Relaxed structures: Ba3Au

Films of Ba3Au with (11-20) faces were cut to different thicknesses. Each has the bulk's composition, and bare surfaces. The in-plane lattice was held at the bulk's, and all atoms relaxed.

Ba3Au (R-3m), relaxed in PBEsol (our DFT code):
{"group": "R-3m", "cell": {"a": 4.597, "c": 33.089}, "sites": [["Au", "3b", 0, 0, 0.5], ["Ba", "3a", 0, 0, 0], ["Ba", "6c", 0, 0, 0.22]]}

Ba3Au (R-3m), relaxed in r2SCAN+D4+SOC (our DFT code):
{"group": "R-3m", "cell": {"a": 4.681, "c": 34.299}, "sites": [["Au", "3b", 0, 0, 0.5], ["Ba", "3a", 0, 0, 0], ["Ba", "6c", 0, 0, 0.219]]}

Ba3Au (R-3m), relaxed in LDA (SIESTA):
{"group": "R-3m", "cell": {"a": 4.358, "c": 32.009}, "sites": [["Au", "3b", 0, 0, 0.5], ["Ba", "3a", 0, 0, 0], ["Ba", "6c", 0, 0, 0.2254]]}

The (11-20) surface of Ba3Au (R-3m), 6.9 Å film, relaxed in r2SCAN (our DFT code):
12
Lattice="11.8094 0.0452 0 -1.9062 7.9262 0 0 0 17.5968" pbc="T T F"
Au 5.905 0.023 6.478
Ba 3.502 2.158 6.579
Ba -0.953 3.963 6.621
Ba 6.402 5.813 6.579
Ba 0 0 8.798
Ba 7.311 1.77 8.798
Au 4.952 3.986 8.798
Ba 2.592 6.201 8.798
Ba 3.502 2.158 11.018
Ba -0.953 3.963 10.976
Ba 6.402 5.813 11.018
Au 5.905 0.023 11.119

The (11-20) surface of Ba3Au (R-3m), 6.9 Å film, relaxed in PBEsol (our DFT code):
12
Lattice="11.3446 -0.0016 0 -1.8618 7.7418 0 0 0 17.5968" pbc="T T F"
Au 5.672 -0.001 6.483
Ba 3.318 2.098 6.619
Ba 6.164 5.642 6.619
Ba -0.931 3.871 6.702
Ba 0 0 8.798
Ba 7.035 1.667 8.798
Au 4.741 3.87 8.798
Ba 2.448 6.073 8.798
Ba -0.931 3.871 10.895
Ba 3.318 2.098 10.977
Ba 6.164 5.642 10.977
Au 5.672 -0.001 11.114

The (11-20) surface of Ba3Au (R-3m), 6.9 Å film, relaxed in r2SCAN+D4+SOC (our DFT code):
12
Lattice="11.7489 0.046 0 -1.8957 7.8826 0 0 0 17.5968" pbc="T T F"
Au 5.874 0.023 6.5
Ba 3.492 2.142 6.575
Ba -0.948 3.941 6.61
Ba 6.361 5.787 6.575
Ba 0 0 8.798
Ba 7.279 1.774 8.798
Au 4.927 3.964 8.798
Ba 2.575 6.154 8.798
Ba 3.492 2.142 11.021
Ba -0.948 3.941 10.987
Ba 6.361 5.787 11.021
Au 5.874 0.023 11.097

The (11-20) surface of Ba3Au (R-3m), 6.9 Å film, relaxed in LDA (SIESTA):
12
Lattice="10.9624 0.0483 0 -1.7651 7.3397 0 0 0 17.5968" pbc="T T F"
Au 5.481 0.024 6.325
Ba 3.094 2.076 6.659
Ba 6.103 5.312 6.659
Ba -0.883 3.67 6.834
Ba 0 0 8.798
Ba 6.861 1.509 8.798
Au 4.599 3.694 8.798
Ba 2.336 5.879 8.798
Ba -0.883 3.67 10.763
Ba 3.094 2.076 10.938
Ba 6.103 5.312 10.938
Au 5.481 0.024 11.272

The (11-20) surface of Ba3Au (R-3m), 9.2 Å film, relaxed in r2SCAN (our DFT code):
16
Lattice="11.8094 0.0452 0 -1.9062 7.9262 0 0 0 19.8952" pbc="T T F"
Au 5.905 0.023 6.441
Ba 3.483 2.148 6.548
Ba -0.953 3.963 6.477
Ba 6.42 5.823 6.548
Ba 7.314 1.777 8.745
Au 4.952 3.986 8.729
Ba 2.589 6.194 8.745
Ba 0 0 8.934
Ba -0.953 3.963 10.961
Au 5.905 0.023 11.166
Ba 3.542 2.231 11.151
Ba 6.361 5.74 11.151
Ba 7.373 1.86 13.347
Ba 2.53 6.111 13.347
Ba 0 0 13.419
Au 4.952 3.986 13.455

The (11-20) surface of Ba3Au (R-3m), 9.2 Å film, relaxed in PBEsol (our DFT code):
16
Lattice="11.3446 -0.0016 0 -1.8618 7.7418 0 0 0 19.8952" pbc="T T F"
Au 5.672 -0.001 6.479
Ba 3.304 2.085 6.596
Ba -0.931 3.871 6.618
Ba 6.179 5.656 6.596
Au 4.741 3.87 8.744
Ba 7.044 1.682 8.771
Ba 2.439 6.058 8.771
Ba 0 0 8.966
Ba -0.931 3.871 10.929
Ba 3.37 2.188 11.125
Ba 6.113 5.553 11.125
Au 5.672 -0.001 11.151
Ba 0 0 13.277
Ba 7.109 1.785 13.3
Ba 2.373 5.955 13.3
Au 4.741 3.87 13.416

The (11-20) surface of Ba3Au (R-3m), 9.2 Å film, relaxed in r2SCAN+D4+SOC (our DFT code):
16
Lattice="11.7489 0.046 0 -1.8957 7.8826 0 0 0 19.8952" pbc="T T F"
Au 5.874 0.023 6.471
Ba 3.473 2.131 6.541
Ba -0.948 3.941 6.474
Ba 6.38 5.797 6.541
Au 4.927 3.964 8.72
Ba 7.277 1.773 8.757
Ba 2.577 6.156 8.757
Ba 0 0 8.936
Ba -0.948 3.941 10.959
Ba 3.524 2.215 11.139
Ba 6.329 5.714 11.139
Au 5.874 0.023 11.175
Ba 0 0 13.422
Ba 7.328 1.856 13.354
Au 4.927 3.964 13.425
Ba 2.525 6.073 13.354

The (11-20) surface of Ba3Au (R-3m), 9.2 Å film, relaxed in LDA (SIESTA):
16
Lattice="10.9624 0.0483 0 -1.7651 7.3397 0 0 0 19.8952" pbc="T T F"
Au 5.481 0.024 6.349
Ba 3.073 2.052 6.726
Ba 6.125 5.336 6.726
Ba -0.883 3.67 6.825
Ba 6.921 1.569 8.748
Ba 2.277 5.819 8.748
Au 4.599 3.694 8.832
Ba 0 0 9.016
Ba -0.883 3.67 10.88
Au 5.481 0.024 11.063
Ba 3.159 2.149 11.147
Ba 6.038 5.239 11.147
Ba 0 0 13.07
Ba 7.007 1.666 13.169
Ba 2.19 5.722 13.169
Au 4.599 3.694 13.546

The (11-20) surface of Ba3Au (R-3m), 11.5 Å film, relaxed in r2SCAN (our DFT code):
20
Lattice="11.8094 0.0452 0 -1.9062 7.9262 0 0 0 22.1937" pbc="T T F"
Au 5.905 0.023 6.417
Ba 3.506 2.156 6.483
Ba 6.397 5.816 6.483
Ba -0.953 3.963 6.567
Ba 7.327 1.766 8.703
Au 4.952 3.986 8.665
Ba 2.576 6.206 8.703
Ba 0 0 8.807
Au 5.905 0.023 11.097
Ba 3.545 2.247 11.097
Ba -0.953 3.963 11.097
Ba 6.358 5.724 11.097
Ba 0 0 13.386
Ba 7.327 1.766 13.491
Au 4.952 3.986 13.529
Ba 2.576 6.206 13.491
Ba -0.953 3.963 15.626
Ba 3.506 2.156 15.711
Ba 6.397 5.816 15.711
Au 5.905 0.023 15.777

The (11-20) surface of Ba3Au (R-3m), 11.5 Å film, relaxed in PBEsol (our DFT code):
20
Lattice="11.3446 -0.0016 0 -1.8618 7.7418 0 0 0 22.1937" pbc="T T F"
Au 5.672 -0.001 6.467
Ba 3.321 2.09 6.57
Ba 6.162 5.651 6.57
Ba -0.931 3.871 6.741
Ba 7.057 1.672 8.743
Au 4.741 3.87 8.714
Ba 2.426 6.068 8.743
Ba 0 0 8.896
Au 5.672 -0.001 11.097
Ba 3.368 2.184 11.097
Ba -0.931 3.871 11.097
Ba 6.115 5.556 11.097
Ba 0 0 13.297
Ba 7.057 1.672 13.451
Au 4.741 3.87 13.479
Ba 2.426 6.068 13.451
Ba -0.931 3.871 15.452
Ba 3.321 2.09 15.624
Ba 6.162 5.651 15.624
Au 5.672 -0.001 15.727

The (11-20) surface of Ba3Au (R-3m), 11.5 Å film, relaxed in r2SCAN+D4+SOC (our DFT code):
20
Lattice="11.7489 0.046 0 -1.8957 7.8826 0 0 0 22.1937" pbc="T T F"
Au 5.874 0.023 6.44
Ba 3.491 2.139 6.478
Ba 6.362 5.79 6.478
Ba -0.948 3.941 6.559
Ba 7.289 1.763 8.708
Au 4.927 3.964 8.662
Ba 2.564 6.166 8.708
Ba 0 0 8.817
Au 5.874 0.023 11.097
Ba 3.529 2.24 11.097
Ba -0.948 3.941 11.097
Ba 6.324 5.689 11.097
Ba 0 0 13.377
Ba 7.289 1.763 13.485
Au 4.927 3.964 13.531
Ba 2.564 6.166 13.485
Ba -0.948 3.941 15.634
Ba 3.491 2.139 15.716
Ba 6.362 5.79 15.716
Au 5.874 0.023 15.754

The (11-20) surface of Ba3Au (R-3m), 11.5 Å film, relaxed in LDA (SIESTA):
20
Lattice="10.9624 0.0483 0 -1.7651 7.3397 0 0 0 22.1937" pbc="T T F"
Au 5.481 0.024 6.377
Ba 3.087 2.052 6.698
Ba 6.11 5.336 6.698
Ba -0.883 3.67 7.072
Ba 6.918 1.555 8.778
Au 4.599 3.694 8.811
Ba 2.28 5.833 8.778
Ba 0 0 9.013
Au 5.481 0.024 11.097
Ba 3.109 2.114 11.097
Ba -0.883 3.67 11.097
Ba 6.088 5.274 11.097
Ba 0 0 13.18
Ba 6.918 1.555 13.416
Au 4.599 3.694 13.383
Ba 2.28 5.833 13.416
Ba -0.883 3.67 15.121
Ba 3.087 2.052 15.496
Ba 6.11 5.336 15.496
Au 5.481 0.024 15.816

The (11-20) surface of Ba3Au (R-3m), 13.8 Å film, relaxed in r2SCAN (our DFT code):
24
Lattice="11.8094 0.0452 0 -1.9062 7.9262 0 0 0 24.4921" pbc="T T F"
Au 5.905 0.023 6.362
Ba 3.493 2.151 6.471
Ba 6.41 5.82 6.471
Ba -0.953 3.963 6.55
Au 4.952 3.986 8.644
Ba 7.325 1.762 8.667
Ba 2.578 6.21 8.667
Ba 0 0 8.867
Au 5.905 0.023 11.041
Ba -0.953 3.963 11.021
Ba 3.529 2.254 11.05
Ba 6.374 5.717 11.05
Ba 7.327 1.754 13.442
Ba 2.576 6.217 13.442
Ba 0 0 13.471
Au 4.952 3.986 13.451
Ba -0.953 3.963 15.625
Au 5.905 0.023 15.848
Ba 3.531 2.247 15.825
Ba 6.372 5.725 15.825
Ba 0 0 17.942
Ba 7.364 1.857 18.021
Ba 2.54 6.114 18.021
Au 4.952 3.986 18.13

The (11-20) surface of Ba3Au (R-3m), 13.8 Å film, relaxed in PBEsol (our DFT code):
24
Lattice="11.3446 -0.0016 0 -1.8618 7.7418 0 0 0 24.4921" pbc="T T F"
Au 5.672 -0.001 6.445
Ba 3.308 2.08 6.566
Ba 6.174 5.66 6.566
Ba -0.931 3.871 6.779
Ba 7.051 1.67 8.737
Au 4.741 3.87 8.7
Ba 2.432 6.07 8.737
Ba 0 0 8.985
Au 5.672 -0.001 11.077
Ba 3.352 2.191 11.058
Ba -0.931 3.871 11.081
Ba 6.131 5.55 11.058
Ba 0 0 13.411
Ba 7.061 1.679 13.434
Au 4.741 3.87 13.415
Ba 2.421 6.061 13.434
Ba -0.931 3.871 15.507
Au 5.672 -0.001 15.792
Ba 3.363 2.199 15.755
Ba 6.12 5.541 15.755
Ba 0 0 17.713
Ba 7.105 1.79 17.926
Ba 2.377 5.951 17.926
Au 4.741 3.87 18.047

The (11-20) surface of Ba3Au (R-3m), 13.8 Å film, relaxed in r2SCAN+D4+SOC (our DFT code):
24
Lattice="11.7489 0.046 0 -1.8957 7.8826 0 0 0 24.4921" pbc="T T F"
Au 5.874 0.023 6.38
Ba 3.477 2.134 6.45
Ba 6.376 5.795 6.45
Ba -0.948 3.941 6.529
Au 4.927 3.964 8.63
Ba 7.287 1.763 8.664
Ba 2.566 6.166 8.664
Ba 0 0 8.875
Au 5.874 0.023 11.041
Ba -0.948 3.941 11.029
Ba 3.516 2.249 11.05
Ba 6.338 5.679 11.05
Ba 7.285 1.738 13.442
Ba 2.568 6.191 13.442
Ba 0 0 13.463
Au 4.927 3.964 13.451
Ba -0.948 3.941 15.617
Ba 3.514 2.225 15.828
Ba 6.339 5.704 15.828
Au 5.874 0.023 15.862
Ba 0 0 17.963
Ba 7.324 1.854 18.042
Ba 2.53 6.075 18.042
Au 4.927 3.964 18.112

The (11-20) surface of Ba3Au (R-3m), 13.8 Å film, relaxed in LDA (SIESTA):
24
Lattice="10.9624 0.0483 0 -1.7651 7.3397 0 0 0 24.4921" pbc="T T F"
Au 5.481 0.024 6.416
Ba 3.078 2.041 6.737
Ba 6.119 5.347 6.737
Ba -0.883 3.67 7.156
Ba 6.909 1.563 8.822
Au 4.599 3.694 8.849
Ba 2.288 5.825 8.822
Ba 0 0 9.156
Au 5.481 0.024 11.14
Ba 3.086 2.101 11.103
Ba 6.111 5.287 11.103
Ba -0.883 3.67 11.168
Ba 0 0 13.324
Ba 6.994 1.617 13.389
Au 4.599 3.694 13.352
Ba 2.204 5.771 13.389
Ba -0.883 3.67 15.336
Au 5.481 0.024 15.643
Ba 3.171 2.155 15.67
Ba 6.027 5.233 15.67
Ba 0 0 17.336
Ba 7.001 1.677 17.755
Ba 2.196 5.711 17.755
Au 4.599 3.694 18.076
